Tetragonal MnRh2Ga4 from first principles

The starting structure is a calculated one from the Alexandria database (agm005981936).

Method
We optimised the atoms and lattice with plane-wave r2SCAN in our DFT code, keeping the symmetry. For comparison we relaxed it with the hybrid HSE06 (our DFT code) and PBEsol (our DFT code).

Computing times, on virtual CPUs of a shared AMD EPYC server
Method | k-points | One run
r2SCAN (our DFT code) | 7×7×3 | 2 min on 1 CPU
PBEsol (our DFT code) | 7×7×3 | 73 s on 1 CPU
r2SCAN+SOC (VASP) | 7×7×3 | not given
r2SCAN (our DFT code, second run) | 7×7×3 | 61 s on 1 CPU
HSE06 (our DFT code) | 7×7×3 | 45 s on 16 CPUs
PBEsol+DMFT (w2dynamics) | 10×10×8 | not given
One run is the wall time to compute the 14-atom cell from scratch, at fixed geometry with those k-points, plus any analysis of its bands, orbitals and charges, which differs between methods. DMFT's k-points and times are for primitive cells, which can have fewer atoms, and one run covers its bands and all the iterations of its loop.

r2SCAN: This metal's shear constants change too much with the k-mesh or smearing to give. r2SCAN tends to overstate a metal's moments. The formation energy's elemental references include antiferromagnetic fcc Mn. HSE06 tends to make a metal's bands too wide and its moments too large, so a GGA is often nearer to measurement. The density of states is a broadened average over interpolated bands, and can be 20% or more from the value at the Fermi level itself. Bulk MnRh2Ga4 was computed with one antiparallel order, which can lower its symmetry. At its relaxed geometry under PBEsol, the parallel order ends about 70 meV per magnetic atom higher, and no other order was tried. That test may not hold for r2SCAN, which finds much larger moments.

Properties
Formation energy (eV/atom): r2SCAN gives −0.516, HSE06 gives −0.589, PBEsol gives −0.467
Volume per atom (Å³): r2SCAN gives 14.97, HSE06 gives 15.23, PBEsol gives 14.41
Bulk modulus (GPa): r2SCAN gives 144, PBEsol gives 152
Density of states within 0.4 eV of E_F (states/eV per atom): r2SCAN gives 0.40, HSE06 gives 0.34, PBEsol gives 0.50

It has no band gap in r2SCAN. It has none in HSE06 either. Dynamical mean-field theory (PBEsol+DMFT in w2dynamics; U = 6 eV and J = 0.76 eV on Mn d; U = 4.5 eV and J = 0.67 eV on Rh d) describes the paramagnet at 600 K. Such results depend on U and J. The paramagnet is a metal whose carriers scatter strongly off the large moments of Mn, so no mass enhancement is given. It has unscreened d moments of up to 2.3 μB.

Stability
At 0 K, PBEsol finds no imaginary vibration at the zone centre, though the machine-learned potential SevenNet-l3i5 finds almost no stiffness against one strain.

Structure
The crystal is tetragonal (P4/mmm). Its 14-atom cell in extended XYZ format, in Å:
14
Lattice="4.2344 0 0 0 4.2344 0 0 0 11.6905" pbc="T T T"
Mn 0 0 0
Mn 0 0 5.845
Ga 0 2.117 1.545
Ga 0 2.117 4.3
Ga 2.117 0 1.545
Ga 2.117 0 4.3
Ga 0 2.117 7.391
Ga 0 2.117 10.145
Ga 2.117 0 7.391
Ga 2.117 0 10.145
Rh 0 0 2.923
Rh 2.117 2.117 0
Rh 0 0 8.768
Rh 2.117 2.117 5.845